Relaxed structures from a DFT study of Fe on Al's site in AlN (P63mc)

They can include metastable forms and reference structures, such as a clean host or a free molecule. Learned potentials proposed many of the starting structures, and made any amorphous part.

A periodic cell (Al77FeN78, charge +3, atomic moments summing to 1.8 μB), relaxed in r2SCAN:
156
Lattice="10.8748 2.6908 4.9791 6.2141 5.3816 -9.9581 -1.5535 8.0724 9.9581" pbc="T T T"
Al 7.836 6.239 -7.461
N 4.676 6.285 -5.591
N 7.759 6.284 -5.592
N 10.876 6.282 -5.565
Al 4.668 4.482 -4.973
Al 6.217 7.174 -4.963
Al 9.326 7.177 -4.969
Al 12.426 7.175 -4.967
N 4.663 4.488 -3.08
N 7.77 4.487 -3.076
N 6.218 7.174 -3.077
N 9.319 7.174 -3.075
N 12.431 7.177 -3.072
N 15.538 7.172 -3.08
N 7.765 9.866 -3.077
N 10.876 9.868 -3.077
N 13.981 9.871 -3.08
Al 3.119 3.594 -2.498
Al 6.217 3.588 -2.489
Al 4.665 6.28 -2.482
Al 7.769 6.277 -2.481
Al 10.873 6.28 -2.489
Al 13.968 6.265 -2.48
Al 15.469 8.931 -2.481
Al 6.217 8.967 -2.483
Al 9.321 8.97 -2.487
Al 12.411 8.965 -2.479
N 1.466 0.948 -0.567
N 3.115 3.592 -0.594
N 6.215 3.583 -0.585
N 4.658 6.281 -0.585
N 7.769 6.279 -0.578
N 10.877 6.286 -0.583
N 13.987 6.281 -0.583
N 6.217 8.971 -0.586
N 9.323 8.975 -0.586
N 12.434 8.973 -0.585
N 4.658 11.651 -0.595
N 7.758 11.677 -0.589
N 10.872 11.663 -0.586
N 13.983 11.659 -0.585
Al 10.876 4.483 -0.052
Al 3.165 1.843 0.028
Al 1.626 4.51 0.027
Al 4.682 4.497 0.003
Al 7.764 4.485 -0.01
Al 3.109 7.179 0.002
Al 6.213 7.177 0.003
Al 9.319 7.183 -0.009
Al 12.433 7.182 -0.008
Al 4.659 9.841 0.003
Al 7.77 9.862 0.003
Al 10.877 9.872 0.005
Al 13.982 9.87 0.008
Al 6.199 12.482 0.028
Al 9.325 12.554 0.009
Al 12.425 12.554 0.009
N 0 1.794 1.767
N 3.11 1.798 1.899
N 1.56 4.484 1.897
N 4.663 4.485 1.901
N 7.773 4.486 1.911
N 10.875 4.484 1.866
N 3.107 7.174 1.899
N 6.212 7.176 1.901
N 9.321 7.172 1.912
N 12.427 7.17 1.912
N 4.659 9.866 1.898
N 7.766 9.863 1.902
N 10.875 9.863 1.906
N 13.986 9.86 1.902
N 6.211 12.552 1.898
N 9.319 12.558 1.905
N 12.43 12.557 1.908
N 15.54 12.553 1.899
Al 9.332 3.593 2.386
Al 10.874 6.267 2.384
Al 3.122 3.595 2.508
Al 6.213 3.586 2.488
Al 1.558 6.296 2.5
Al 4.66 6.282 2.495
Al 7.756 6.285 2.484
Al 3.108 8.967 2.496
Al 6.212 8.968 2.495
Al 9.323 8.975 2.486
Al 12.428 8.974 2.484
Al 4.66 11.642 2.509
Al 7.783 11.647 2.5
Al 10.875 11.658 2.491
Al 13.983 11.656 2.489
Al 9.34 14.344 2.498
Al 12.425 14.347 2.484
N 0.003 3.571 4.366
N 3.112 3.584 4.393
N 6.234 3.587 4.39
N 9.409 3.639 4.414
N 10.874 6.175 4.412
N 1.555 6.271 4.394
N 4.66 6.274 4.392
N 7.76 6.283 4.386
N 3.109 8.967 4.395
N 6.216 8.973 4.394
N 9.33 8.953 4.391
N 12.417 8.954 4.389
N 4.663 11.661 4.394
N 7.769 11.662 4.394
N 10.873 11.659 4.392
N 13.975 11.659 4.389
N 12.434 14.369 4.389
Al 1.561 4.482 4.987
Al 4.658 4.488 4.986
Al 7.711 4.535 5.009
Fe 10.875 4.484 4.959
Al 3.108 7.174 4.983
Al 6.192 7.189 4.984
Al 9.248 7.2 5.008
Al 1.563 9.865 4.969
Al 4.66 9.864 4.985
Al 7.763 9.87 4.984
Al 10.873 9.87 4.987
Al 6.214 12.552 4.988
Al 9.323 12.558 4.99
Al 12.424 12.552 4.982
Al 13.995 15.173 5.008
N -0.002 7.179 6.891
N 3.104 7.175 6.881
N 6.214 7.174 6.88
N 9.318 7.175 6.878
N 1.551 9.868 6.89
N 4.66 9.867 6.885
N 7.767 9.864 6.881
N 10.876 9.863 6.884
N 9.324 12.557 6.891
N 12.431 12.556 6.88
Al -0.008 8.976 7.363
Al 1.559 6.276 7.465
Al 4.657 6.281 7.474
Al 7.753 6.287 7.489
Al 10.876 6.356 7.477
Al 3.113 8.964 7.463
Al 6.212 8.968 7.473
Al 9.318 8.988 7.478
Al 7.768 11.659 7.468
Al 10.878 11.659 7.467
N 3.087 8.967 9.368
N 6.211 8.964 9.373
N 9.324 8.963 9.376
N 7.763 11.654 9.376
N 10.883 11.655 9.374
Al 7.764 9.857 9.948
Al 9.318 7.17 9.964
Al 4.665 9.863 9.958
Al 10.879 9.859 9.95
N 4.663 9.87 11.858
N 7.771 9.869 11.869
Al 9.322 8.956 12.439

A periodic cell (Al77FeN78, charge -2, atomic moments summing to 2.7 μB), relaxed in r2SCAN:
156
Lattice="10.8748 2.6908 4.9791 6.2141 5.3816 -9.9581 -1.5535 8.0724 9.9581" pbc="T T T"
Al 7.769 6.281 -7.458
N 10.884 6.278 -5.559
N 4.617 6.259 -5.532
N 7.803 6.26 -5.53
Al 6.21 7.178 -5.066
Al 4.65 4.481 -4.967
Al 7.77 4.482 -4.97
Al 9.329 7.175 -4.971
Al 12.441 7.181 -4.981
N 4.66 4.478 -3.067
N 7.764 4.479 -3.07
N 6.209 7.179 -3.112
N 9.327 7.181 -3.071
N 12.427 7.176 -3.076
N 15.531 7.165 -3.066
N 7.771 9.874 -3.066
N 10.868 9.872 -3.071
N 13.966 9.868 -3.065
Al 3.099 3.584 -2.478
Al 6.21 3.584 -2.484
Al 4.663 6.282 -2.508
Al 7.758 6.286 -2.514
Al 10.876 6.279 -2.488
Al 13.983 6.279 -2.489
Al 6.21 8.966 -2.507
Al 9.319 8.973 -2.483
Al 12.425 8.972 -2.484
Al 15.535 8.971 -2.481
N 3.116 3.593 -0.582
N 6.217 3.591 -0.587
N 4.669 6.281 -0.599
N 7.762 6.282 -0.61
N 10.874 6.277 -0.593
N 13.977 6.272 -0.593
N 6.213 8.962 -0.597
N 9.321 8.963 -0.587
N 12.415 8.97 -0.584
N 7.778 11.633 -0.576
N 4.663 11.653 -0.581
N 10.872 11.66 -0.579
N 13.976 11.663 -0.577
Al 3.094 1.786 0.008
Al 4.659 4.487 0.004
Al 7.768 4.493 -0.002
Al 10.875 4.484 0.01
Al 3.117 7.176 0.002
Al 6.216 7.174 0
Al 9.317 7.169 -0.004
Al 12.428 7.174 0.002
Al 4.666 9.871 0.002
Al 7.766 9.855 0.005
Al 10.867 9.863 0.009
Al 13.969 9.865 0.014
Al 6.217 12.576 0.008
Al 9.311 12.563 0.005
Al 12.425 12.56 0.008
N 3.124 1.795 1.917
N 1.56 4.495 1.915
N 4.661 4.485 1.906
N 7.761 4.494 1.884
N 10.875 4.484 1.892
N 3.113 7.18 1.905
N 6.213 7.177 1.903
N 9.312 7.174 1.882
N 12.436 7.177 1.887
N 4.662 9.869 1.906
N 7.77 9.86 1.905
N 10.871 9.863 1.908
N 13.97 9.871 1.913
N 6.222 12.546 1.916
N 9.325 12.557 1.909
N 12.423 12.559 1.906
N 15.524 12.562 1.913
N 0 1.794 2.235
Al 3.1 3.585 2.497
Al 6.222 3.594 2.503
Al 9.321 3.59 2.519
Al 1.556 6.28 2.49
Al 4.662 6.277 2.493
Al 7.773 6.276 2.495
Al 10.874 6.276 2.519
Al 3.109 8.972 2.491
Al 6.215 8.97 2.491
Al 9.321 8.955 2.503
Al 12.425 8.959 2.508
Al 4.662 11.671 2.496
Al 7.768 11.657 2.495
Al 10.874 11.657 2.5
Al 13.977 11.663 2.499
Al 9.327 14.355 2.499
Al 12.439 14.358 2.509
N 9.171 3.505 4.338
N 10.873 6.447 4.338
N -0.005 3.635 4.426
N 3.098 3.592 4.401
N 6.183 3.596 4.4
N 1.557 6.29 4.392
N 4.654 6.286 4.395
N 7.755 6.284 4.393
N 3.107 8.972 4.39
N 6.205 8.971 4.393
N 9.3 8.987 4.398
N 12.448 8.988 4.401
N 4.657 11.661 4.4
N 7.767 11.658 4.396
N 10.872 11.652 4.397
N 13.988 11.66 4.398
N 12.423 14.323 4.402
Al 1.549 4.496 4.993
Al 4.649 4.489 4.986
Al 7.779 4.475 4.984
Al 3.103 7.182 4.989
Al 6.215 7.174 4.985
Al 9.335 7.165 4.983
Al 12.412 7.165 4.986
Al 1.549 9.866 4.982
Al 4.656 9.87 4.986
Al 7.761 9.868 4.983
Al 10.874 9.851 4.977
Al 12.427 12.547 4.984
Al 9.321 12.556 4.979
Al 13.984 15.267 4.985
Fe 10.872 4.484 5.138
N -0.004 7.168 6.868
N 3.105 7.18 6.89
N 6.211 7.176 6.887
N 9.31 7.184 6.891
N 1.558 9.873 6.867
N 4.658 9.863 6.883
N 7.762 9.87 6.883
N 10.873 9.865 6.88
N 9.32 12.556 6.879
N 12.426 12.552 6.883
Al 1.544 6.287 7.488
Al 4.657 6.281 7.479
Al 7.773 6.274 7.477
Al 10.873 6.278 7.477
Al -0.002 8.971 7.502
Al 3.096 8.976 7.488
Al 6.212 8.97 7.474
Al 9.317 8.967 7.469
Al 7.765 11.662 7.472
Al 10.873 11.657 7.469
N 0.148 8.887 9.321
N 3.138 8.976 9.383
N 6.219 8.971 9.371
N 9.316 8.977 9.366
N 7.767 11.664 9.365
N 10.873 11.659 9.364
Al 9.316 7.186 9.972
Al 4.671 9.872 9.97
Al 7.77 9.872 9.963
Al 10.871 9.866 9.962
N 7.772 9.859 11.847
N 4.67 9.869 11.87
Al 9.321 8.978 12.46

A periodic cell (Al77FeN78, atomic moments summing to 4.5 μB), relaxed in r2SCAN:
156
Lattice="10.8748 2.6908 4.9791 6.2141 5.3816 -9.9581 -1.5535 8.0724 9.9581" pbc="T T T"
Al 7.777 6.275 -7.451
N 4.652 6.274 -5.554
N 7.774 6.276 -5.553
N 10.876 6.279 -5.558
Al 4.658 4.483 -4.966
Al 7.767 4.485 -4.966
Al 6.212 7.176 -4.984
Al 9.323 7.176 -4.967
Al 12.431 7.177 -4.972
N 4.661 4.484 -3.067
N 7.766 4.484 -3.067
N 6.214 7.177 -3.081
N 9.323 7.177 -3.068
N 12.428 7.176 -3.071
N 15.534 7.174 -3.069
N 7.768 9.868 -3.068
N 10.872 9.869 -3.07
N 13.978 9.866 -3.069
Al 3.107 3.588 -2.481
Al 6.213 3.586 -2.48
Al 4.662 6.281 -2.485
Al 7.765 6.281 -2.487
Al 10.876 6.278 -2.481
Al 13.98 6.276 -2.482
Al 6.214 8.969 -2.484
Al 9.321 8.971 -2.48
Al 12.424 8.97 -2.48
Al 15.526 8.965 -2.473
N 1.611 0.865 -0.602
N 3.112 3.589 -0.58
N 6.216 3.586 -0.581
N 4.662 6.28 -0.584
N 7.768 6.28 -0.588
N 10.877 6.278 -0.58
N 13.982 6.278 -0.584
N 6.215 8.969 -0.584
N 9.324 8.968 -0.581
N 12.426 8.971 -0.582
N 7.772 11.65 -0.579
N 4.662 11.659 -0.58
N 10.874 11.661 -0.58
N 13.981 11.66 -0.579
Al 3.121 1.795 0.011
Al 1.563 4.493 0.011
Al 4.665 4.487 0.008
Al 7.766 4.488 0.004
Al 10.876 4.484 0.005
Al 3.112 7.179 0.008
Al 6.216 7.175 0.005
Al 9.32 7.175 0.004
Al 12.431 7.177 0.005
Al 4.663 9.864 0.009
Al 7.77 9.86 0.009
Al 10.874 9.868 0.01
Al 13.979 9.867 0.013
Al 6.22 12.546 0.012
Al 9.32 12.558 0.009
Al 12.427 12.557 0.01
N 3.112 1.794 1.911
N 1.554 4.487 1.91
N 4.66 4.484 1.908
N 7.766 4.488 1.901
N 10.875 4.485 1.907
N 3.11 7.177 1.908
N 6.213 7.176 1.906
N 9.319 7.176 1.901
N 12.432 7.176 1.902
N 4.661 9.868 1.909
N 7.768 9.865 1.909
N 10.874 9.864 1.91
N 13.98 9.867 1.912
N 6.216 12.556 1.912
N 9.321 12.558 1.91
N 12.426 12.557 1.91
N 15.533 12.557 1.912
N 0 1.794 1.968
Al 3.107 3.588 2.5
Al 6.216 3.589 2.5
Al 9.316 3.585 2.486
Al 1.556 6.282 2.497
Al 4.662 6.278 2.497
Al 7.767 6.28 2.494
Al 10.875 6.285 2.487
Al 3.108 8.97 2.497
Al 6.214 8.97 2.497
Al 9.321 8.967 2.499
Al 12.428 8.968 2.501
Al 4.661 11.661 2.501
Al 7.769 11.658 2.5
Al 10.874 11.658 2.499
Al 13.98 11.661 2.5
Al 9.327 14.351 2.501
Al 12.431 14.351 2.501
N -0.002 3.597 4.404
N 3.102 3.588 4.4
N 6.203 3.591 4.4
N 9.264 3.555 4.375
N 1.555 6.279 4.396
N 4.658 6.279 4.397
N 7.762 6.28 4.396
N 10.875 6.345 4.376
N 3.108 8.969 4.396
N 6.212 8.971 4.397
N 9.312 8.975 4.399
N 12.435 8.977 4.401
N 4.659 11.661 4.401
N 7.765 11.664 4.399
N 10.871 11.655 4.399
N 13.983 11.663 4.4
N 12.425 14.34 4.401
Al 1.552 4.487 4.992
Al 4.653 4.486 4.988
Al 7.755 4.487 4.989
Fe 10.874 4.485 4.982
Al 3.107 7.177 4.988
Al 6.209 7.178 4.987
Al 9.311 7.183 4.988
Al 1.556 9.867 4.983
Al 4.659 9.867 4.988
Al 7.763 9.871 4.988
Al 10.873 9.862 4.986
Al 12.424 12.55 4.988
Al 9.321 12.557 4.988
Al 13.978 15.236 4.99
N -0.001 7.173 6.882
N 3.105 7.178 6.888
N 6.213 7.175 6.887
N 9.319 7.176 6.888
N 1.556 9.869 6.88
N 4.66 9.866 6.887
N 7.765 9.867 6.887
N 10.874 9.865 6.887
N 9.321 12.556 6.889
N 12.427 12.555 6.888
Al 1.552 6.28 7.48
Al 4.658 6.281 7.479
Al 7.767 6.278 7.479
Al 10.874 6.288 7.486
Al 0.006 8.967 7.467
Al 3.106 8.971 7.479
Al 6.213 8.969 7.476
Al 9.319 8.97 7.475
Al 7.767 11.66 7.478
Al 10.874 11.658 7.477
N 3.119 8.971 9.379
N 6.218 8.968 9.376
N 9.322 8.968 9.373
N 7.767 11.66 9.378
N 10.876 11.658 9.378
Al 9.318 7.177 9.971
Al 4.668 9.866 9.969
Al 7.77 9.864 9.963
Al 10.875 9.862 9.963
N 4.665 9.868 11.869
N 7.77 9.863 11.86
Al 9.322 8.97 12.456

A periodic cell (Al77FeN78, charge +2, atomic moments summing to 2.8 μB), relaxed in r2SCAN:
156
Lattice="10.8748 2.6908 4.9791 6.2141 5.3816 -9.9581 -1.5535 8.0724 9.9581" pbc="T T T"
Al 7.823 6.244 -7.472
N 4.671 6.286 -5.59
N 7.759 6.283 -5.59
N 10.877 6.28 -5.562
Al 4.663 4.484 -4.975
Al 7.765 4.482 -4.973
Al 6.216 7.173 -4.968
Al 9.323 7.176 -4.973
Al 12.425 7.18 -4.966
N 4.657 4.487 -3.078
N 7.766 4.487 -3.075
N 6.213 7.174 -3.078
N 9.318 7.173 -3.076
N 12.428 7.178 -3.07
N 15.536 7.176 -3.078
N 7.763 9.863 -3.08
N 10.872 9.867 -3.075
N 13.975 9.874 -3.077
Al 3.111 3.588 -2.489
Al 6.213 3.588 -2.487
Al 4.66 6.279 -2.482
Al 7.766 6.278 -2.482
Al 10.872 6.279 -2.485
Al 13.971 6.272 -2.48
Al 15.484 8.946 -2.491
Al 6.214 8.967 -2.483
Al 9.318 8.967 -2.487
Al 12.414 8.968 -2.478
N 1.554 0.891 -0.554
N 3.106 3.581 -0.586
N 6.211 3.585 -0.584
N 4.653 6.278 -0.585
N 7.764 6.279 -0.581
N 10.874 6.28 -0.578
N 13.982 6.28 -0.58
N 6.213 8.969 -0.585
N 9.323 8.968 -0.586
N 12.431 8.968 -0.582
N 4.663 11.66 -0.587
N 7.772 11.656 -0.586
N 10.877 11.659 -0.583
N 13.981 11.66 -0.583
Al 3.156 1.81 0.022
Al 1.593 4.491 0.021
Al 4.668 4.489 0.004
Al 7.761 4.487 -0.005
Al 10.878 4.482 -0.023
Al 3.103 7.176 0.004
Al 6.208 7.176 0.003
Al 9.316 7.178 -0.004
Al 12.428 7.177 0.001
Al 4.657 9.852 0.004
Al 7.771 9.857 0.005
Al 10.875 9.867 0.007
Al 13.98 9.87 0.006
Al 6.222 12.5 0.022
Al 9.328 12.55 0.009
Al 12.426 12.556 0.01
N 0.014 1.786 1.806
N 3.117 1.795 1.904
N 1.553 4.482 1.898
N 4.657 4.486 1.902
N 7.766 4.49 1.908
N 10.88 4.482 1.899
N 3.101 7.174 1.9
N 6.205 7.178 1.901
N 9.313 7.174 1.909
N 12.42 7.167 1.918
N 4.655 9.867 1.901
N 7.764 9.862 1.904
N 10.873 9.864 1.907
N 13.981 9.861 1.903
N 6.216 12.545 1.904
N 9.32 12.556 1.907
N 12.429 12.56 1.91
N 15.537 12.555 1.901
Al 9.321 3.6 2.425
Al 10.861 6.273 2.426
Al 3.115 3.59 2.502
Al 6.208 3.589 2.491
Al 1.552 6.289 2.498
Al 4.654 6.282 2.495
Al 7.75 6.288 2.488
Al 3.104 8.968 2.497
Al 6.208 8.97 2.496
Al 9.318 8.974 2.491
Al 12.424 8.971 2.489
Al 4.661 11.649 2.504
Al 7.779 11.648 2.501
Al 10.875 11.659 2.494
Al 13.981 11.657 2.492
Al 9.338 14.345 2.5
Al 12.426 14.352 2.491
N -0.002 3.572 4.366
N 3.106 3.584 4.392
N 6.219 3.591 4.392
N 9.338 3.648 4.408
N 10.825 6.237 4.408
N 1.55 6.272 4.394
N 4.653 6.277 4.394
N 7.745 6.292 4.389
N 3.105 8.968 4.397
N 6.21 8.977 4.395
N 9.318 8.967 4.393
N 12.413 8.952 4.392
N 4.659 11.662 4.394
N 7.768 11.665 4.397
N 10.875 11.662 4.395
N 13.975 11.659 4.392
N 12.436 14.372 4.394
Fe 10.889 4.478 4.944
Al 1.555 4.481 4.982
Al 4.653 4.488 4.986
Al 7.715 4.532 5
Al 3.103 7.174 4.985
Al 6.188 7.191 4.986
Al 9.252 7.202 5
Al 1.557 9.865 4.98
Al 4.656 9.867 4.986
Al 7.759 9.874 4.987
Al 10.868 9.87 4.988
Al 9.322 12.558 4.992
Al 12.426 12.558 4.985
Al 13.997 15.207 5.002
N 0 7.176 6.893
N 3.104 7.174 6.883
N 6.209 7.178 6.883
N 9.31 7.179 6.881
N 1.552 9.865 6.893
N 4.659 9.868 6.885
N 7.764 9.868 6.886
N 10.872 9.865 6.885
N 9.321 12.557 6.892
N 12.428 12.559 6.883
Al 0.003 8.966 7.426
Al 1.559 6.272 7.471
Al 4.656 6.279 7.477
Al 7.752 6.288 7.486
Al 10.868 6.335 7.464
Al 3.113 8.964 7.472
Al 6.211 8.972 7.477
Al 9.315 8.985 7.48
Al 7.766 11.662 7.474
Al 10.876 11.66 7.473
N 3.109 8.963 9.373
N 6.217 8.968 9.378
N 9.322 8.967 9.379
N 7.764 11.659 9.382
N 10.878 11.657 9.377
Al 9.317 7.172 9.962
Al 4.667 9.864 9.963
Al 7.767 9.863 9.959
Al 10.877 9.862 9.96
N 4.664 9.871 11.863
N 7.771 9.875 11.876
Al 9.324 8.962 12.448

A periodic cell (Al77FeN78, charge -2, atomic moments summing to 3 μB), relaxed in r2SCAN:
156
Lattice="10.8748 2.6908 4.9791 6.2141 5.3816 -9.9581 -1.5535 8.0724 9.9581" pbc="T T T"
Al 7.783 6.26 -7.43
N 10.889 6.276 -5.552
N 4.622 6.263 -5.527
N 7.798 6.263 -5.518
Al 4.652 4.48 -4.965
Al 7.768 4.48 -4.964
Al 6.21 7.181 -5.039
Al 9.334 7.176 -4.968
Al 12.445 7.182 -4.978
N 4.661 4.481 -3.07
N 7.762 4.479 -3.067
N 6.208 7.181 -3.103
N 9.323 7.181 -3.068
N 12.428 7.177 -3.074
N 15.529 7.158 -3.068
N 7.766 9.874 -3.074
N 10.869 9.876 -3.068
N 13.974 9.866 -3.062
Al 3.101 3.587 -2.479
Al 6.209 3.585 -2.477
Al 4.662 6.282 -2.498
Al 7.755 6.284 -2.507
Al 10.874 6.281 -2.489
Al 13.983 6.274 -2.491
Al 15.524 8.95 -2.462
Al 6.212 8.968 -2.5
Al 9.316 8.977 -2.488
Al 12.425 8.975 -2.488
N 3.13 3.602 -0.592
N 6.221 3.593 -0.581
N 4.671 6.281 -0.592
N 7.76 6.278 -0.606
N 10.873 6.279 -0.594
N 13.979 6.272 -0.594
N 6.215 8.965 -0.592
N 9.323 8.97 -0.592
N 12.416 8.975 -0.589
N 4.662 11.646 -0.578
N 7.777 11.635 -0.577
N 10.87 11.666 -0.575
N 13.976 11.663 -0.577
Al 3.041 1.808 0.025
Al 1.528 4.424 0.036
Al 4.662 4.487 0.008
Al 7.772 4.489 0.007
Al 10.874 4.483 0.007
Al 3.112 7.168 0.009
Al 6.215 7.176 0.003
Al 9.311 7.176 -0.016
Al 12.43 7.178 -0.008
Al 4.662 9.865 0.007
Al 7.768 9.858 0.006
Al 10.869 9.868 0.011
Al 13.967 9.867 0.018
Al 6.214 12.566 0.007
Al 9.307 12.571 0.01
Al 12.426 12.562 0.012
N 3.124 1.791 1.939
N 1.579 4.515 1.947
N 4.669 4.483 1.912
N 7.772 4.493 1.895
N 10.877 4.486 1.887
N 3.116 7.186 1.912
N 6.212 7.178 1.905
N 9.3 7.185 1.864
N 12.442 7.181 1.873
N 4.664 9.87 1.911
N 7.769 9.861 1.906
N 10.875 9.861 1.911
N 13.971 9.868 1.917
N 6.227 12.541 1.916
N 9.327 12.556 1.914
N 12.427 12.56 1.91
N 15.529 12.559 1.908
N 0.001 1.737 2.19
Al 3.108 3.587 2.508
Al 6.23 3.594 2.508
Al 9.334 3.593 2.538
Al 1.56 6.29 2.502
Al 4.661 6.277 2.496
Al 7.772 6.279 2.494
Al 10.867 6.291 2.46
Al 3.111 8.974 2.495
Al 6.214 8.97 2.495
Al 9.32 8.959 2.501
Al 12.426 8.952 2.52
Al 4.663 11.671 2.497
Al 7.771 11.654 2.496
Al 10.878 11.656 2.501
Al 13.98 11.661 2.501
Al 9.332 14.354 2.504
Al 12.442 14.359 2.51
N 10.839 6.503 4.268
N 9.228 3.531 4.364
N -0.003 3.62 4.404
N 3.107 3.592 4.412
N 6.197 3.598 4.406
N 1.555 6.297 4.403
N 4.652 6.287 4.398
N 7.751 6.288 4.393
N 3.106 8.973 4.394
N 6.204 8.973 4.397
N 9.293 9.001 4.396
N 12.448 8.968 4.414
N 10.876 11.649 4.399
N 4.657 11.659 4.403
N 7.766 11.663 4.398
N 13.987 11.654 4.399
N 12.429 14.327 4.405
Al 1.547 4.495 4.98
Al 4.658 4.492 4.99
Al 7.799 4.476 4.984
Al 3.103 7.184 4.998
Al 6.211 7.175 4.989
Al 9.313 7.19 4.98
Al 10.879 9.845 4.98
Al 1.547 9.866 4.987
Al 4.654 9.868 4.994
Al 7.756 9.876 4.989
Al 12.43 12.547 4.985
Al 9.325 12.553 4.983
Al 13.99 15.275 4.981
Fe 11 4.763 5.178
N -0.006 7.167 6.871
N 3.104 7.185 6.898
N 6.213 7.176 6.891
N 9.315 7.182 6.887
N 1.55 9.871 6.873
N 4.653 9.864 6.892
N 7.761 9.868 6.888
N 10.873 9.865 6.885
N 12.425 12.549 6.885
N 9.319 12.558 6.882
Al 10.893 6.248 7.434
Al 1.544 6.287 7.486
Al 4.657 6.286 7.484
Al 7.776 6.274 7.477
Al -0.009 8.967 7.509
Al 3.088 8.981 7.503
Al 6.209 8.97 7.479
Al 9.32 8.964 7.472
Al 7.764 11.661 7.473
Al 10.872 11.656 7.469
N 0.107 8.88 9.333
N 3.113 8.987 9.398
N 6.213 8.973 9.376
N 9.316 8.977 9.369
N 7.768 11.662 9.365
N 10.872 11.661 9.363
Al 9.322 7.181 9.962
Al 4.658 9.874 9.975
Al 7.768 9.872 9.967
Al 10.869 9.87 9.965
N 4.673 9.87 11.875
N 7.775 9.863 11.853
Al 9.321 8.974 12.462

A periodic cell (Al31FeN32, charge +3, net moment 2 μB), relaxed in HSE06:
64
Lattice="7.7677 2.6908 -4.9791 -1.5535 8.0724 -4.9791 7.7677 2.6908 4.9791" pbc="T T T"
N 4.66 9.856 -8.043
N 7.76 9.861 -8.05
Al 6.216 8.957 -7.444
N 4.645 6.285 -5.562
N 6.222 8.947 -5.55
N 3.085 8.974 -5.561
N 9.305 8.954 -5.56
N 10.88 11.68 -5.562
N 7.772 6.166 -5.525
Fe 7.765 4.486 -4.98
Al 3.088 7.188 -4.958
Al 4.661 9.856 -4.98
Al 7.764 9.86 -4.969
Al 10.87 9.869 -4.967
Al 4.61 4.541 -4.934
Al 6.136 7.19 -4.936
Al 9.397 7.2 -4.934
Al 12.443 12.478 -4.933
N 7.765 4.486 -3.211
N 1.542 4.478 -3.069
N 4.654 4.49 -3.067
N 10.875 4.493 -3.07
N 3.101 7.177 -3.063
N 6.207 7.177 -3.068
N 9.329 7.182 -3.065
N 12.435 7.171 -3.06
N 4.66 9.88 -3.068
N 7.76 9.877 -3.057
N 10.874 9.865 -3.074
N 13.989 9.86 -3.062
Al 6.142 3.545 -2.48
Al 9.392 3.546 -2.477
Al 3.096 3.588 -2.481
Al 1.557 6.27 -2.481
Al 4.648 6.286 -2.461
Al 10.884 6.282 -2.465
Al 7.769 6.362 -2.479
Al 3.115 8.967 -2.483
Al 6.207 8.977 -2.482
Al 9.326 8.989 -2.48
Al 12.422 8.973 -2.486
Al 10.861 11.644 -2.482
N 3.118 3.594 -0.582
N 6.225 3.584 -0.606
N 9.323 3.588 -0.602
N 4.655 6.281 -0.571
N 7.775 6.267 -0.605
N 10.897 6.283 -0.571
N 6.213 8.957 -0.582
N 9.308 8.986 -0.58
N 1.447 0.957 -0.548
N 14.082 6.33 -0.546
Al 3.16 1.848 0.042
Al 4.673 4.499 0.005
Al 7.773 4.479 -0.026
Al 10.879 4.491 0.01
Al 6.208 7.157 0.004
Al 9.328 7.179 -0.002
Al 7.747 9.791 0.042
N 7.765 4.486 1.871
N 10.862 4.484 1.922
Al 6.226 3.597 2.404
Al 9.306 3.596 2.403
Al 7.766 6.263 2.405

A periodic cell (Al31FeN32, charge +2, net moment 3 μB), relaxed in HSE06:
64
Lattice="7.7677 2.6908 -4.9791 -1.5535 8.0724 -4.9791 7.7677 2.6908 4.9791" pbc="T T T"
N 4.661 9.864 -8.049
N 7.766 9.854 -8.049
Al 3.101 8.959 -7.459
Al 6.215 8.961 -7.454
N 4.643 6.287 -5.564
N 3.113 8.972 -5.56
N 6.216 8.963 -5.557
N 9.309 8.953 -5.56
N 10.882 11.678 -5.561
N 7.724 6.231 -5.538
Fe 7.785 4.472 -4.997
Al 3.092 7.183 -4.966
Al 4.664 9.867 -4.976
Al 7.764 9.861 -4.972
Al 10.872 9.867 -4.97
Al 4.607 4.529 -4.949
Al 6.147 7.197 -4.949
Al 9.366 7.181 -4.946
Al 12.444 12.515 -4.946
N 7.778 4.478 -3.157
N 1.539 4.475 -3.063
N 4.647 4.492 -3.068
N 10.884 4.491 -3.071
N 3.101 7.178 -3.067
N 6.201 7.182 -3.069
N 9.323 7.176 -3.07
N 12.43 7.179 -3.071
N 4.661 9.883 -3.062
N 7.766 9.874 -3.064
N 10.87 9.868 -3.077
N 13.98 9.862 -3.071
Al 3.096 3.582 -2.481
Al 6.155 3.561 -2.486
Al 9.383 3.552 -2.49
Al 1.557 6.271 -2.482
Al 4.647 6.286 -2.467
Al 7.761 6.342 -2.487
Al 10.881 6.28 -2.475
Al 3.115 8.969 -2.482
Al 6.213 8.981 -2.481
Al 9.325 8.979 -2.48
Al 12.417 8.976 -2.486
N 3.11 3.585 -0.582
N 6.227 3.592 -0.603
N 9.321 3.587 -0.602
N 4.655 6.281 -0.575
N 7.769 6.265 -0.603
N 10.88 6.279 -0.578
N 13.998 6.34 -0.558
N 6.217 8.968 -0.581
N 9.32 8.963 -0.581
N 1.554 0.899 -0.538
Al 3.154 1.813 0.026
Al 4.665 4.493 0
Al 7.775 4.48 -0.004
Al 10.877 4.49 0.007
Al 6.208 7.167 0
Al 9.321 7.171 0.003
Al 7.774 9.817 0.027
N 7.774 4.48 1.901
N 10.868 4.481 1.914
Al 6.214 3.603 2.438
Al 7.755 6.269 2.436
Al 9.326 3.585 2.465
